Relaxed structures: HfZrTi2O8

A uniaxial stress strained HfZrTi2O8 along [010]. Positive strain is tensile. Indices refer to the conventional cell of the ordered crystal (P2). The atoms and the rest of the lattice relaxed, so that the only stress is the imposed one.

HfZrTi2O8 (P2), +0.5% uniaxial strain along [010], relaxed in r2SCAN (VASP):
{"group": "P2", "cell": {"a": 4.767, "b": 5.664, "c": 5.037, "beta": 90.26}, "sites": [["Hf", "1d", 0.5, 0.3203, 0.5], ["O", "2e", 0.2132, 0.113, 0.3184], ["O", "2e", 0.2424, 0.8874, 0.8394], ["O", "2e", 0.2565, 0.3863, 0.8339], ["O", "2e", 0.2913, 0.6102, 0.317], ["Ti", "1a", 0, 0.185, 0], ["Ti", "1c", 0.5, 0.6839, 0], ["Zr", "1b", 0, 0.817, 0.5]]}

HfZrTi2O8 (P2), +0.5% uniaxial strain along [010], relaxed in PBEsol (VASP):
{"group": "P2", "cell": {"a": 4.763, "b": 5.64, "c": 5.011, "beta": 90.25}, "sites": [["Hf", "1d", 0.5, 0.3188, 0.5], ["O", "2e", 0.2122, 0.1118, 0.3179], ["O", "2e", 0.2428, 0.8882, 0.8386], ["O", "2e", 0.256, 0.3872, 0.8338], ["O", "2e", 0.2916, 0.6096, 0.3166], ["Ti", "1a", 0, 0.1863, 0], ["Ti", "1c", 0.5, 0.6854, 0], ["Zr", "1b", 0, 0.8157, 0.5]]}

HfZrTi2O8 (P2), +1% uniaxial strain along [010], relaxed in r2SCAN (VASP):
{"group": "P2", "cell": {"a": 4.755, "b": 5.692, "c": 5.036, "beta": 90.24}, "sites": [["Hf", "1d", 0.5, 0.3214, 0.5], ["O", "2e", 0.2136, 0.1134, 0.3187], ["O", "2e", 0.2424, 0.8865, 0.84], ["O", "2e", 0.2566, 0.3855, 0.8346], ["O", "2e", 0.2908, 0.6105, 0.3174], ["Ti", "1a", 0, 0.1848, 0], ["Ti", "1c", 0.5, 0.6836, 0], ["Zr", "1b", 0, 0.8184, 0.5]]}

HfZrTi2O8 (P2), +1% uniaxial strain along [010], relaxed in PBEsol (VASP):
{"group": "P2", "cell": {"a": 4.751, "b": 5.668, "c": 5.011, "beta": 90.23}, "sites": [["Hf", "1d", 0.5, 0.3201, 0.5], ["O", "2e", 0.2127, 0.1123, 0.3183], ["O", "2e", 0.2427, 0.8873, 0.8394], ["O", "2e", 0.2562, 0.3863, 0.8347], ["O", "2e", 0.2911, 0.61, 0.3172], ["Ti", "1a", 0, 0.1859, 0], ["Ti", "1c", 0.5, 0.6849, 0], ["Zr", "1b", 0, 0.8172, 0.5]]}

HfZrTi2O8 (P2), +1.5% uniaxial strain along [010], relaxed in r2SCAN (VASP):
{"group": "P2", "cell": {"a": 4.744, "b": 5.72, "c": 5.035, "beta": 90.23}, "sites": [["Hf", "1d", 0.5, 0.3225, 0.5], ["O", "2e", 0.2141, 0.1138, 0.3191], ["O", "2e", 0.2424, 0.8857, 0.8406], ["O", "2e", 0.2567, 0.3847, 0.8352], ["O", "2e", 0.2903, 0.6108, 0.3178], ["Ti", "1a", 0, 0.1846, 0], ["Ti", "1c", 0.5, 0.6833, 0], ["Zr", "1b", 0, 0.8197, 0.5]]}

HfZrTi2O8 (P2), +1.5% uniaxial strain along [010], relaxed in PBEsol (VASP):
{"group": "P2", "cell": {"a": 4.74, "b": 5.696, "c": 5.01, "beta": 90.22}, "sites": [["Hf", "1d", 0.5, 0.3214, 0.5], ["O", "2e", 0.2132, 0.1127, 0.3187], ["O", "2e", 0.2427, 0.8864, 0.84], ["O", "2e", 0.2564, 0.3855, 0.8354], ["O", "2e", 0.2905, 0.6103, 0.3176], ["Ti", "1a", 0, 0.1855, 0], ["Ti", "1c", 0.5, 0.6845, 0], ["Zr", "1b", 0, 0.8187, 0.5]]}

HfZrTi2O8 (P2), +1.5% uniaxial strain along [010], other dimensions held, relaxed in r2SCAN (VASP):
{"group": "P2", "cell": {"a": 4.78, "b": 5.72, "c": 5.037, "beta": 90.28}, "sites": [["Hf", "1d", 0.5, 0.3223, 0.5], ["O", "2e", 0.2133, 0.1142, 0.3194], ["O", "2e", 0.242, 0.885, 0.8405], ["O", "2e", 0.2571, 0.3839, 0.835], ["O", "2e", 0.2911, 0.6112, 0.318], ["Ti", "1a", 0, 0.1857, 0], ["Ti", "1c", 0.5, 0.6842, 0], ["Zr", "1b", 0, 0.8192, 0.5]]}

HfZrTi2O8 (P2), +1.5% uniaxial strain along [010], other dimensions held, relaxed in PBEsol (VASP):
{"group": "P2", "cell": {"a": 4.775, "b": 5.696, "c": 5.011, "beta": 90.26}, "sites": [["Hf", "1d", 0.5, 0.3211, 0.5], ["O", "2e", 0.2123, 0.1131, 0.319], ["O", "2e", 0.2423, 0.8857, 0.8399], ["O", "2e", 0.2568, 0.3847, 0.8352], ["O", "2e", 0.2914, 0.6107, 0.3178], ["Ti", "1a", 0, 0.1866, 0], ["Ti", "1c", 0.5, 0.6855, 0], ["Zr", "1b", 0, 0.8182, 0.5]]}
